Relaxed structures: Y3Sc4N7

Biaxial strain was applied to Y3Sc4N7 in the (001) plane. Positive strain is tensile. Indices refer to the conventional cell of the ordered crystal (C2/m). On the cubic axes of the simpler crystal in which Sc and Y aren't told apart, (001) is of the type {311}. The atoms and the rest of the lattice relaxed, so that the only stress is the imposed one.

Y3Sc4N7 (C2/m), -1.2% biaxial strain in the (001) plane, relaxed in PBE (VASP):
{"group": "C2/m", "cell": {"a": 10.879, "b": 3.274, "c": 10.029, "beta": 95.81}, "sites": [["N", "2d", 0, 0.5, 0.5], ["N", "4i", 0.0788, 0, 0.7839], ["N", "4i", 0.1503, 0.5, 0.0708], ["N", "4i", 0.2216, 0, 0.3621], ["Sc", "4i", 0.1443, 0, 0.5728], ["Sc", "4i", 0.214, 0.5, 0.8572], ["Y", "2a", 0, 0, 0], ["Y", "4i", 0.0728, 0.5, 0.2899]]}

Y3Sc4N7 (C2/m), -2.4% biaxial strain in the (001) plane, relaxed in PBE (VASP):
{"group": "C2/m", "cell": {"a": 10.747, "b": 3.234, "c": 10.096, "beta": 95.67}, "sites": [["N", "2d", 0, 0.5, 0.5], ["N", "4i", 0.0789, 0, 0.7844], ["N", "4i", 0.1505, 0.5, 0.0716], ["N", "4i", 0.2218, 0, 0.3628], ["Sc", "4i", 0.144, 0, 0.5718], ["Sc", "4i", 0.214, 0.5, 0.857], ["Y", "2a", 0, 0, 0], ["Y", "4i", 0.0726, 0.5, 0.2896]]}

Y3Sc4N7 (C2/m), -3.6% biaxial strain in the (001) plane, relaxed in PBE (VASP):
{"group": "C2/m", "cell": {"a": 10.615, "b": 3.195, "c": 10.169, "beta": 95.48}, "sites": [["N", "2d", 0, 0.5, 0.5], ["N", "4i", 0.0789, 0, 0.7851], ["N", "4i", 0.1507, 0.5, 0.0725], ["N", "4i", 0.222, 0, 0.3636], ["Sc", "4i", 0.1438, 0, 0.5707], ["Sc", "4i", 0.214, 0.5, 0.8568], ["Y", "2a", 0, 0, 0], ["Y", "4i", 0.0725, 0.5, 0.2894]]}

Y3Sc4N7 (C2/m), -3.6% biaxial strain in the (001) plane, other dimensions held, relaxed in PBE (VASP):
{"group": "C2/m", "cell": {"a": 10.615, "b": 3.195, "c": 9.962, "beta": 95.67}, "sites": [["N", "2d", 0, 0.5, 0.5], ["N", "4i", 0.079, 0, 0.7843], ["N", "4i", 0.1508, 0.5, 0.0715], ["N", "4i", 0.2222, 0, 0.3627], ["Sc", "4i", 0.1436, 0, 0.5714], ["Sc", "4i", 0.2139, 0.5, 0.8567], ["Y", "2a", 0, 0, 0], ["Y", "4i", 0.0729, 0.5, 0.2892]]}
